Crystal record: Ga3Sb4BN8 (P3m1)

This crystal was modelled from Ga3Al4BN8 (P3m1; itself made from GaN by substitution) by replacing Al by Sb.

How was it computed?
Structure relaxed by r2SCAN in the program VASP. Relaxed separately: PBEsol (VASP) and the machine-learned potential PET-OMat-S.

Computing times, on virtual CPUs of a shared Intel Xeon server
Method | k-points | One run
r2SCAN (VASP) | 11×11×2 | 3.9 min on 6 CPUs
PBEsol (VASP) | 11×11×2 | 5.5 min on 2 CPUs
rMS-RPBEl (VASP) | 11×11×2 | 5.7 min on 4 CPUs
PET-OMat-S | n/a | under 1 s on 1 CPU
One run is the wall time to compute the 16-atom cell from scratch, at fixed geometry with those k-points, plus any analysis of its bands, orbitals and charges, which differs between methods.

An atom moved by 1.7 Å as the cell relaxed, so its bonds may not be those that it was built with. The cell's proportions changed by 30% as it relaxed. A machine-learned potential finds that this structure, once disturbed, distorts and gains at least 135 meV per atom. The density of states is a broadened average over interpolated bands, and can be 20% or more from the value at the Fermi level itself.

Where are the atoms?
The crystal is trigonal (P3m1). Its primitive cell in POSCAR format:
Ga3Sb4BN8
1.0
3.169 0 0
-1.5845 2.7444 0
0 0 27.4581
B N Sb Ga
1 8 4 3
Direct
0.3333 0.6667 0.5292
0.6667 0.3333 0.2848
0.3333 0.6667 0.1103
0.6667 0.3333 0.514
0.3333 0.6667 0.3754
0.6667 0.3333 0.6782
0.3333 0.6667 0.5848
0.6667 0.3333 0.9402
0.3333 0.6667 0.7725
0.6667 0.3333 0.1485
0.6667 0.3333 0.4155
0.6667 0.3333 0.8166
0.3333 0.6667 0.9785
0.3333 0.6667 0.2943
0.6667 0.3333 0.6062
0.3333 0.6667 0.7011

What is known of its stability?
At 0 K, PET-OMat-S finds a vibration that is very soft or unstable. In r2SCAN it is unstable against its elements.

What does the calculation predict?
Formation energy (eV/atom): r2SCAN gives 0.189, PBEsol gives 0.164, PET-OMat-S gives 0.243
Volume per atom (Å³): r2SCAN gives 14.92, PBEsol gives 14.39, PET-OMat-S gives 15.68
Density of states within 0.4 eV of E_F (states/eV per atom): r2SCAN gives 0.24, PBEsol gives 0.25

It has no band gap in r2SCAN, and the states at the Fermi level are mainly N p.